Relaxed structures: ZrSnTe4

In a sheet of ZrSnTe4, a fraction x of the Te atoms was replaced by S. Every composition used one cell of 6 atoms with 4 of these sites, and the atoms and the in-plane lattice relaxed.

A sheet of ZrSnTe4, unstable to distortion according to a learned potential, relaxed in r2SCAN (our DFT code):
6
Lattice="3.9912 0 0 0 7.2757 0 0 0 16.52" pbc="T T F"
Te 0 2.475 6.493
Te 1.996 6 6.518
Sn 0 0 8.26
Zr 1.996 3.638 8.26
Te 1.996 1.276 10.002
Te 0 4.801 10.027

A sheet of ZrSnTe4, unstable to distortion according to a learned potential, relaxed in LDA (SIESTA):
6
Lattice="3.9045 0 0 0 7.0862 0 0 0 16.52" pbc="T T F"
Te 0 2.42 6.48
Te 1.952 5.804 6.483
Sn 0 0 8.26
Zr 1.952 3.543 8.26
Te 1.952 1.282 10.037
Te 0 4.666 10.04

A sheet of ZrSnTe3S, relaxed in r2SCAN (our DFT code):
6
Lattice="3.9108 0 0 0 7.2878 0 0 0 16.5058" pbc="T T F"
Te 1.955 6.22 6.559
S 0 2.644 6.679
Zr 1.955 3.556 7.857
Sn 0 7.04 8.54
Te 1.955 1.427 9.921
Te 0 4.62 9.962

A sheet of ZrSnTe3S, relaxed in PBEsol (our DFT code):
6
Lattice="3.8353 0 0 0 7.047 0 0 0 16.5058" pbc="T T F"
Te 1.918 5.988 6.524
S 0 2.323 6.747
Zr 1.918 3.427 7.83
Sn 0 6.955 8.485
Te 0 4.463 9.903
Te 1.918 1.509 10.028

A sheet of ZrSnTe3S, relaxed in LDA (SIESTA):
6
Lattice="3.8219 0 0 0 6.975 0 0 0 16.5058" pbc="T T F"
Te 1.911 5.902 6.497
S 0 2.291 6.761
Zr 1.911 3.391 7.847
Sn 0 6.908 8.453
Te 0 4.431 9.908
Te 1.911 1.49 10.051

A sheet of ZrSnTe2S2, relaxed in r2SCAN (our DFT code):
6
Lattice="3.7931 0 0 0 6.7738 0 0 0 16.3938" pbc="T T F"
Te 0 2.25 6.3
S 1.897 5.569 6.84
Sn 0 0 8.197
Zr 1.897 3.387 8.197
S 1.897 1.205 9.554
Te 0 4.524 10.094

A sheet of ZrSnTe2S2, relaxed in PBEsol (our DFT code):
6
Lattice="3.7126 0 0 0 6.7041 0 0 0 16.3938" pbc="T T F"
Te 0 2.242 6.287
S 1.856 5.498 6.82
Sn 0 0 8.197
Zr 1.856 3.352 8.197
S 1.856 1.206 9.574
Te 0 4.463 10.107

A sheet of ZrSnTe2S2, relaxed in LDA (SIESTA):
6
Lattice="3.7154 0 0 0 6.6419 0 0 0 16.3938" pbc="T T F"
Te 0 2.227 6.292
S 1.858 5.433 6.806
Sn 0 0 8.197
Zr 1.858 3.321 8.197
S 1.858 1.208 9.588
Te 0 4.415 10.102

A sheet of ZrSnTeS3, relaxed in r2SCAN (our DFT code):
6
Lattice="3.6939 0 0 0 6.6757 0 0 0 16.2818" pbc="T T F"
Te 0 2.328 6.342
S 1.847 5.393 6.773
Sn 0 0.012 8.013
Zr 1.847 3.394 8.468
S 1.847 1.068 9.526
S 0 4.494 9.724

A sheet of ZrSnTeS3, relaxed in PBEsol (our DFT code):
6
Lattice="3.6325 0 0 0 6.6238 0 0 0 16.2818" pbc="T T F"
Te 0 2.36 6.357
S 1.816 5.269 6.746
Sn 0 0.003 7.965
Zr 1.816 3.375 8.52
S 1.816 1.056 9.502
S 0 4.496 9.756

A sheet of ZrSnTeS3, relaxed in LDA (SIESTA):
6
Lattice="3.6171 0 0 0 6.5856 0 0 0 16.2818" pbc="T T F"
Te 0 2.362 6.361
S 1.809 5.205 6.733
Sn 0 0.002 7.947
Zr 1.809 3.362 8.537
S 1.809 1.059 9.502
S 0 4.473 9.765

A sheet of ZrSnS4, relaxed in LDA (SIESTA):
6
Lattice="3.6092 0 0 0 6.3323 0 0 0 16.1699" pbc="T T F"
S 0 2.168 6.613
S 1.805 5.293 6.611
Sn 0 0 8.085
Zr 1.805 3.166 8.085
S 1.805 1.039 9.559
S 0 4.164 9.557
